Relaxed structures: Ga3PAs2

Films of Ga3PAs2 with (010) faces were cut to different thicknesses. Each has the bulk's composition, and bare surfaces. Indices refer to the conventional cell of the ordered crystal (Imm2). On the cubic axes of the simpler crystal in which P and As aren't told apart, (010) is of the type {110}. The in-plane lattice was held at the bulk's, and all atoms relaxed.

The (010) surface of Ga3PAs2 (Imm2), 6.0 Å film, relaxed in PBE:
6
Lattice="4.0076 0 0 0 5.6583 0 0 0 16.9892" pbc="T T F"
As 2.004 1.429 6.251
Ga 0 0.178 6.899
Ga 2.004 2.639 8.495
P 0 4.049 8.495
Ga 0 0.178 10.09
As 2.004 1.429 10.738

The (010) surface of Ga3PAs2 (Imm2), 12.0 Å film, relaxed in PBE:
12
Lattice="4.0076 0 0 0 5.6583 0 0 0 22.9961" pbc="T T F"
As 2.004 1.479 6.254
Ga 0 0.286 6.999
Ga 2.004 2.786 8.392
P 0 4.138 8.514
As 2.004 1.339 10.446
Ga 0 5.532 10.483
Ga 2.004 2.703 12.513
As 0 4.168 12.551
P 2.004 1.309 14.482
Ga 0 5.615 14.604
Ga 2.004 3.115 15.997
As 0 4.308 16.742

The (010) surface of Ga3PAs2 (Imm2), 18.0 Å film, relaxed in PBE:
18
Lattice="4.0076 0 0 0 5.6583 0 0 0 29.003" pbc="T T F"
As 2.004 1.511 6.257
Ga 0 0.315 6.994
Ga 2.004 2.811 8.401
P 0 4.166 8.507
As 2.004 1.373 10.462
Ga 0 5.567 10.465
Ga 2.004 2.732 12.543
As 0 4.183 12.518
Ga 0 0.013 14.502
P 2.004 1.355 14.502
Ga 2.004 2.732 16.46
As 0 4.183 16.485
As 2.004 1.373 18.541
Ga 0 5.567 18.538
P 0 4.166 20.496
Ga 2.004 2.811 20.602
Ga 0 0.315 22.009
As 2.004 1.511 22.746
